Relaxed structures: LaIn2N3

One point defect at a time was put into LaIn2N3: La vacancy; In-on-La antisite; N interstitial. The perfect cell has 24 atoms. Its lattice was held, and the atoms relaxed.

A neutral La vacancy in LaIn2N3 (P-3m1), 24-atom cell, spin-polarized, relaxed in PBEsol:
{"group": "P-3m1", "cell": {"a": 6.955, "c": 8.162}, "sites": [["In", "2d", "1/3", "2/3", 0.6542], ["In", "6i", 0.1611, 0.3222, 0.331], ["La", "3e", 0, 0.5, 0], ["N", "1b", 0, 0, 0.5], ["N", "2d", "1/3", "2/3", 0.1785], ["N", "3f", 0, 0.5, 0.5], ["N", "6i", 0.1727, 0.3453, 0.8045]]}

A neutral In-on-La antisite in LaIn2N3 (P-3m1), 24-atom cell, relaxed in PBEsol:
{"group": "P-3m1", "cell": {"a": 6.955, "c": 8.162}, "sites": [["In", "1a", 0, 0, 0], ["In", "2d", "1/3", "2/3", 0.6508], ["In", "6i", 0.1637, 0.3274, 0.336], ["La", "3e", 0, 0.5, 0], ["N", "1b", 0, 0, 0.5], ["N", "2d", "1/3", "2/3", 0.1805], ["N", "3f", 0, 0.5, 0.5], ["N", "6i", 0.1601, 0.3202, 0.8203]]}

A neutral N interstitial in LaIn2N3 (P-3m1), 24-atom cell, spin-polarized, relaxed in PBEsol:
25
Lattice="6.9554 0 0 -3.4777 6.0235 0 0 0 8.1622" pbc="T T T"
La 1.862 3.083 0.007
La 0.105 0.024 0.156
La -1.665 3.091 0.156
N 1.826 1.018 1.455
N 0.056 4.084 1.455
N 5.266 1.033 1.642
N 3.53 4.046 1.593
In 3.437 2.024 2.731
In 1.733 4.976 2.731
In 0.055 2.04 2.805
In -1.705 5.039 2.788
N 1.758 3.023 4.008
N -0.044 5.998 4.018
N 0.114 0.047 4.115
N -1.641 3.087 4.115
In 5.072 0.92 5.049
In 1.775 0.984 5.373
In 3.496 4.026 5.409
In 0.001 4.057 5.373
N 3.382 2.024 6.555
N 1.705 4.929 6.555
N -1.717 5.032 6.739
N 6.002 1.458 6.777
N 0.178 2.11 6.846
La 3.671 0.112 8.013
